Relaxed structures: Sb2SSeTe

One point defect at a time was put into Sb2SSeTe: S vacancy (site 1 of 3); Se vacancy (site 1 of 3); Te vacancy (site 1 of 3). The perfect cell has 30 atoms. Its lattice was held, and the atoms relaxed.

Sb2SSeTe (P1), relaxed in r2SCAN+D3(BJ):
30
Lattice="0 -8.1253 0 10.1329 -2.0313 0.1587 1.4107 2.0313 10.3866" pbc="T T T"
Se 3.658 -6.095 0.703
Se 3.658 -2.033 0.703
Sb 8.224 -8.125 1.507
Sb 8.224 -4.062 1.507
Sb 2.253 -4.061 2.121
Sb 2.253 0.002 2.121
Te 6.57 -6.093 2.86
Te 6.57 -2.03 2.86
S 0.833 -6.099 3.512
S 0.833 -2.037 3.512
Se 4.011 -4.062 4.317
Se 4.011 0 4.317
Sb 8.759 -6.09 4.973
Sb 8.759 -2.028 4.973
Sb 2.513 -6.096 5.444
Sb 2.513 -2.033 5.444
Te 7.23 -8.125 6.346
Te 7.23 -4.062 6.346
Se 10.888 -6.093 7.049
Se 10.888 -2.03 7.049
S 4.647 -6.095 7.73
S 4.647 -2.032 7.73
Sb 9.45 -8.127 8.493
Sb 9.45 -4.064 8.493
Sb 3.501 -4.062 8.895
Sb 3.501 0.001 8.895
S 8.185 -6.093 9.875
S 8.185 -2.03 9.875
Te 1.494 -6.094 10.379
Te 1.494 -2.031 10.379

Sb2SSeTe (started in P1), relaxed in rVV10 (doubtful: it relaxed to a cell whose proportions differ from the given one's by over 8%):
{"group": "Cm", "cell": {"a": 19.871, "b": 4.162, "c": 13.564, "beta": 128.14}, "sites": [["S", "2a", 0.1994, 0.5, 0.0617], ["S", "2a", 0.319, 0, 0.6624], ["S", "2a", 0.4585, 0.5, 0.2708], ["Sb", "2a", 0.0403, 0.5, 0.8711], ["Sb", "2a", 0.1448, 0, 0.4732], ["Sb", "2a", 0.1936, 0, 0.1955], ["Sb", "2a", 0.3001, 0.5, 0.7972], ["Sb", "2a", 0.3633, 0.5, 0.5356], ["Sb", "2a", 0.4609, 0, 0.1463], ["Se", "2a", 0.1185, 0.5, 0.5867], ["Se", "2a", 0.1705, 0.5, 0.3292], ["Se", "2a", 0.2868, 0, 0.9337], ["Te", "2a", 0.0609, 0, 0.7321], ["Te", "2a", 0.3877, 0, 0.4023], ["Te", "2a", 0.4952, 0.5, 0.002]]}

A neutral S vacancy (site 1 of 3) in Sb2SSeTe (P1), 30-atom cell, relaxed in r2SCAN+D3(BJ):
29
Lattice="0 -8.1253 0 10.1329 -2.0313 0.1587 1.4107 2.0313 10.3866" pbc="T T T"
Se 3.621 -6.128 0.742
Se 3.69 -2.036 0.697
Sb 8.422 -8.129 1.412
Sb 8.161 -4.082 1.51
Sb 2.215 -4.103 2.128
Sb 2.299 -0.05 2.093
Te 6.634 -1.958 2.792
Te 6.626 -6.115 2.91
S 0.757 -6.017 3.523
S 0.82 -2.034 3.591
Se 4.002 -4.025 4.331
Se 3.984 -0.011 4.295
Sb 8.7 -6.062 4.984
Sb 8.751 -2.003 5.002
Sb 2.536 -2.03 5.395
Sb 2.402 -6.068 5.475
Te 7.185 -8.118 6.374
Te 7.184 -4.001 6.413
Se 10.86 -1.944 7.036
Se 10.911 -6.139 7.097
S 4.612 -6.113 7.831
Sb 9.473 -8.097 8.389
Sb 9.336 -4.03 8.574
Sb 3.781 -0.148 8.807
Sb 3.424 -4.208 8.966
S 8.216 -5.98 9.895
S 8.119 -2.112 9.88
Te 1.534 -1.947 10.344
Te 1.565 1.963 10.292

A neutral S vacancy (site 1 of 3) in Sb2SSeTe (P1), 30-atom cell, relaxed in rVV10 (doubtful: it relaxed to a cell whose proportions differ from the given one's by over 8%):
29
Lattice="0 -8.324 0 9.9342 -2.081 0.163 1.3827 2.081 10.6921" pbc="T T T"
Se 3.695 -2.037 0.67
Se 3.629 -6.263 0.786
Sb 8.199 -8.344 1.482
Sb 7.959 -4.145 1.5
Sb 2.313 -0.033 2.096
Sb 2.161 -4.289 2.28
Te 6.475 -2.025 2.904
Te 6.489 -6.266 3.017
S 0.581 -6.102 3.526
S 0.699 -2.125 3.712
Se 4.052 -4.129 4.5
Se 4.04 -0.04 4.477
Sb 8.688 -6.265 5.068
Sb 8.657 -2.074 5.186
Sb 2.494 -2.082 5.574
Sb 2.639 -6.255 5.818
Te 7.022 -8.32 6.527
Te 7.014 -4.119 6.545
Se 10.732 -2.022 7.318
Se 10.788 -6.283 7.388
S 4.417 -6.242 7.82
Sb 9.174 -8.29 8.66
Sb 9.044 -4.157 8.806
Sb 3.569 -0.159 9.111
Sb 3.311 -4.096 9.192
S 7.925 -6.171 10.143
S 7.824 -2.144 10.139
Te 1.538 -6.29 10.622
Te 1.554 -2.011 10.636

A neutral Se vacancy (site 1 of 3) in Sb2SSeTe (P1), 30-atom cell, relaxed in r2SCAN+D3(BJ):
29
Lattice="0 -8.1253 0 10.1329 -2.0313 0.1587 1.4107 2.0313 10.3866" pbc="T T T"
Te 0.167 -8.116 0.036
Te 0.066 -4.081 0.054
Se 3.745 -2.157 0.449
Se 3.637 -5.937 0.842
Sb 8.101 -8.225 1.529
Sb 8.517 -4.084 1.696
Sb 2.39 -3.842 1.928
Sb 2.492 -7.726 2.431
Te 6.677 -6.116 2.917
Te 6.54 -2.064 2.964
S 0.876 -6.159 3.482
S 10.154 -4.067 3.628
Se 4.117 -4.184 4.285
Sb 2.827 -6.32 5.05
Sb 8.754 -6.043 4.974
Sb 8.67 -2 5.012
Sb 2.692 -2.233 5.646
Te 7.24 -4.072 6.368
Te 7.115 -8.086 6.494
Se 1.164 -3.988 6.838
Se 10.926 -2.093 7.048
S 4.398 -2.137 7.395
S 4.603 -6.044 7.857
Sb 9.521 -3.837 8.423
Sb 9.248 -0.032 8.586
Sb 3.287 -4.161 8.816
Sb 3.32 0.147 8.936
S 8.177 -2.011 9.66
S 8.062 -6.272 9.942

A neutral Se vacancy (site 1 of 3) in Sb2SSeTe (P1), 30-atom cell, relaxed in rVV10 (doubtful: it relaxed to a cell whose proportions differ from the given one's by over 8%):
29
Lattice="0 -8.324 0 9.9342 -2.081 0.163 1.3827 2.081 10.6921" pbc="T T T"
Se 3.715 -2.112 0.687
Se 3.653 -6.163 0.882
Sb 7.915 -8.378 1.506
Sb 8.338 -4.201 1.718
Sb 2.3 -3.949 2.07
Sb 2.364 -7.991 2.495
Te 6.497 -6.252 2.984
Te 6.396 -2.102 3.012
S 0.722 -6.293 3.578
S 10.189 -4.165 3.62
Se 4.035 -4.261 4.42
Sb 8.639 -6.198 5.13
Sb 8.551 -2.064 5.123
Sb 2.676 -6.456 5.24
Sb 2.627 -2.245 5.887
Te 6.969 -8.292 6.533
Te 7.015 -4.173 6.497
Se 1.051 -4.06 7.091
Se 10.749 -2.12 7.32
S 4.424 -2.141 7.644
S 4.605 -6.249 8.013
Sb 9.215 -3.981 8.677
Sb 9.021 -0.067 8.854
Sb 3.395 -4.303 9.155
Sb 3.355 0.105 9.222
S 7.901 -2.046 9.999
S 7.813 -6.358 10.173
Te 1.561 -6.23 10.677
Te 1.465 -2.117 10.675

A neutral Te vacancy (site 1 of 3) in Sb2SSeTe (P1), 30-atom cell, relaxed in r2SCAN+D3(BJ):
29
Lattice="0 -8.1253 0 10.1329 -2.0313 0.1587 1.4107 2.0313 10.3866" pbc="T T T"
Te 0.094 -4.094 0.078
Se 3.709 -1.787 0.603
Se 3.672 -6.032 0.754
Sb 8.378 -8.514 1.293
Sb 8.101 -4.007 1.552
Sb 2.239 -8.054 1.869
Sb 2.153 -4.097 2.367
Te 6.798 -6.187 2.823
Te 6.536 -2.054 2.877
S 0.753 -5.912 3.44
S 0.761 -2.133 3.527
Se 3.836 0.039 3.93
Se 4.032 -4.162 4.427
Sb 8.811 -6.203 4.925
Sb 8.756 -2.042 4.986
Sb 2.7 -6.154 5.515
Sb 2.32 -2.057 5.49
Te 7.291 -8.18 6.322
Te 7.291 -4.097 6.344
Se 10.888 -2.136 6.993
Se 11.039 -6.004 7.102
S 4.595 -6.4 7.33
S 4.46 -1.841 7.96
Sb 9.55 -4.087 8.348
Sb 3.448 0.226 8.948
Sb 9.588 0.008 9.041
Sb 3.36 -3.753 9.107
S 8.18 -6.203 9.82
S 8.158 -1.901 9.882

A neutral Te vacancy (site 1 of 3) in Sb2SSeTe (P1), 30-atom cell, relaxed in rVV10 (doubtful: it relaxed to a cell whose proportions differ from the given one's by over 8%):
29
Lattice="0 -8.324 0 9.9342 -2.081 0.163 1.3827 2.081 10.6921" pbc="T T T"
Te 0.103 -4.2 0.045
Se 3.662 -1.932 0.694
Se 3.67 -6.234 0.78
Sb 8.193 -8.608 1.347
Sb 7.993 -4.051 1.522
Sb 2.226 -8.301 2.001
Sb 2.151 -4.219 2.372
Te 6.647 -6.304 2.867
Te 6.375 -2.095 2.955
S 0.649 -6.088 3.553
S 0.725 -2.178 3.625
Se 3.902 0.028 4.145
Se 4.06 -4.247 4.533
Sb 8.655 -6.347 5.073
Sb 8.548 -2.077 5.149
Sb 2.373 -2.1 5.626
Sb 2.655 -6.271 5.694
Te 7.037 -8.35 6.495
Te 7.039 -4.192 6.524
Se 10.834 -6.17 7.342
Se 10.723 -2.171 7.267
S 4.495 -6.418 7.683
S 4.474 -1.92 8.123
Sb 9.253 -4.172 8.614
Sb 9.335 0.011 9.198
Sb 3.364 0.148 9.199
Sb 3.338 -3.926 9.288
S 7.935 -6.354 10.113
S 7.914 -1.959 10.163
